Relaxed structures: Sr2IrO4

In Sr2IrO4, every Sr atom was replaced by Ca or Ba. Each began in the structure of Sr2IrO4, and the atoms and the lattice relaxed within its symmetry.

Sr2IrO4 (I4/mmm), spin-polarized, relaxed in LDA (VASP) (doubtful):
{"group": "I4/mmm", "cell": {"a": 3.875, "c": 12.45}, "sites": [["Ir", "2a", 0, 0, 0], ["O", "4c", 0, 0.5, 0], ["O", "4e", 0, 0, 0.1636], ["Sr", "4e", 0, 0, 0.354]]}

Sr2IrO4 (I4/mmm), spin-polarized, relaxed in BEEF-vdW (VASP):
{"group": "I4/mmm", "cell": {"a": 3.973, "c": 12.837}, "sites": [["Ir", "2a", 0, 0, 0], ["O", "4c", 0, 0.5, 0], ["O", "4e", 0, 0, 0.1631], ["Sr", "4e", 0, 0, 0.3541]]}

Sr2IrO4 (I4/mmm), spin-polarized, relaxed in r2SCAN+D3(BJ) (our DFT code):
{"group": "I4/mmm", "cell": {"a": 3.901, "c": 12.612}, "sites": [["Ir", "2a", 0, 0, 0], ["O", "4c", 0, 0.5, 0], ["O", "4e", 0, 0, 0.1629], ["Sr", "4e", 0, 0, 0.3538]]}

Sr2IrO4 (I4/mmm), spin-polarized, relaxed in HSE06 (our DFT code):
{"group": "I4/mmm", "cell": {"a": 3.892, "c": 12.667}, "sites": [["Ir", "2a", 0, 0, 0], ["O", "4c", 0, 0.5, 0], ["O", "4e", 0, 0, 0.162], ["Sr", "4e", 0, 0, 0.3532]]}

Ca2IrO4 (I4/mmm), unstable to distortion according to a learned potential, relaxed in LDA (VASP):
{"group": "I4/mmm", "cell": {"a": 3.825, "c": 11.795}, "sites": [["Ca", "4e", 0, 0, 0.3531], ["Ir", "2a", 0, 0, 0], ["O", "4c", 0, 0.5, 0], ["O", "4e", 0, 0, 0.1705]]}

Ca2IrO4 (I4/mmm), unstable to distortion according to a learned potential, relaxed in BEEF-vdW (VASP):
{"group": "I4/mmm", "cell": {"a": 3.921, "c": 12.151}, "sites": [["Ca", "4e", 0, 0, 0.3522], ["Ir", "2a", 0, 0, 0], ["O", "4c", 0, 0.5, 0], ["O", "4e", 0, 0, 0.1699]]}

Ca2IrO4 (I4/mmm), unstable to distortion according to a learned potential, relaxed in r2SCAN+D3(BJ) (our DFT code):
{"group": "I4/mmm", "cell": {"a": 3.844, "c": 11.93}, "sites": [["Ca", "4e", 0, 0, 0.353], ["Ir", "2a", 0, 0, 0], ["O", "4c", 0, 0.5, 0], ["O", "4e", 0, 0, 0.1697]]}

Ba2IrO4 (I4/mmm), relaxed in r2SCAN (our DFT code):
{"group": "I4/mmm", "cell": {"a": 4.011, "c": 13.355}, "sites": [["Ba", "4e", 0, 0, 0.3549], ["Ir", "2a", 0, 0, 0], ["O", "4c", 0, 0.5, 0], ["O", "4e", 0, 0, 0.1542]]}

Ba2IrO4 (I4/mmm), relaxed in BEEF-vdW (VASP):
{"group": "I4/mmm", "cell": {"a": 4.069, "c": 13.491}, "sites": [["Ba", "4e", 0, 0, 0.3551], ["Ir", "2a", 0, 0, 0], ["O", "4c", 0, 0.5, 0], ["O", "4e", 0, 0, 0.1556]]}

Ba2IrO4 (I4/mmm), relaxed in r2SCAN+D3(BJ) (our DFT code):
{"group": "I4/mmm", "cell": {"a": 3.999, "c": 13.3}, "sites": [["Ba", "4e", 0, 0, 0.3545], ["Ir", "2a", 0, 0, 0], ["O", "4c", 0, 0.5, 0], ["O", "4e", 0, 0, 0.1547]]}

Ba2IrO4 (I4/mmm), relaxed in HSE06 (our DFT code):
{"group": "I4/mmm", "cell": {"a": 3.984, "c": 13.348}, "sites": [["Ba", "4e", 0, 0, 0.3549], ["Ir", "2a", 0, 0, 0], ["O", "4c", 0, 0.5, 0], ["O", "4e", 0, 0, 0.1536]]}

Ba2IrO4 (I4/mmm), held on the lattice of Sr2IrO4, relaxed in r2SCAN (our DFT code):
{"group": "I4/mmm", "cell": {"a": 3.913, "c": 12.659}, "sites": [["Ba", "4e", 0, 0, 0.3531], ["Ir", "2a", 0, 0, 0], ["O", "4c", 0, 0.5, 0], ["O", "4e", 0, 0, 0.1586]]}

Ba2IrO4 (I4/mmm), held on the lattice of Sr2IrO4, relaxed in PBEsol (our DFT code):
{"group": "I4/mmm", "cell": {"a": 3.892, "c": 12.541}, "sites": [["Ba", "4e", 0, 0, 0.3533], ["Ir", "2a", 0, 0, 0], ["O", "4c", 0, 0.5, 0], ["O", "4e", 0, 0, 0.1594]]}

Ba2IrO4 (I4/mmm), held on the lattice of Sr2IrO4, relaxed in LDA (VASP):
{"group": "I4/mmm", "cell": {"a": 3.875, "c": 12.45}, "sites": [["Ba", "4e", 0, 0, 0.3534], ["Ir", "2a", 0, 0, 0], ["O", "4c", 0, 0.5, 0], ["O", "4e", 0, 0, 0.1601]]}

Ba2IrO4 (I4/mmm), held on the lattice of Sr2IrO4, relaxed in BEEF-vdW (VASP):
{"group": "I4/mmm", "cell": {"a": 3.973, "c": 12.837}, "sites": [["Ba", "4e", 0, 0, 0.3534], ["Ir", "2a", 0, 0, 0], ["O", "4c", 0, 0.5, 0], ["O", "4e", 0, 0, 0.1595]]}

Ba2IrO4 (I4/mmm), held on the lattice of Sr2IrO4, relaxed in r2SCAN+D3(BJ) (our DFT code):
{"group": "I4/mmm", "cell": {"a": 3.902, "c": 12.611}, "sites": [["Ba", "4e", 0, 0, 0.353], ["Ir", "2a", 0, 0, 0], ["O", "4c", 0, 0.5, 0], ["O", "4e", 0, 0, 0.1589]]}

Ba2IrO4 (I4/mmm), held on the lattice of Sr2IrO4, relaxed in HSE06 (our DFT code):
{"group": "I4/mmm", "cell": {"a": 3.892, "c": 12.666}, "sites": [["Ba", "4e", 0, 0, 0.3529], ["Ir", "2a", 0, 0, 0], ["O", "4c", 0, 0.5, 0], ["O", "4e", 0, 0, 0.1584]]}
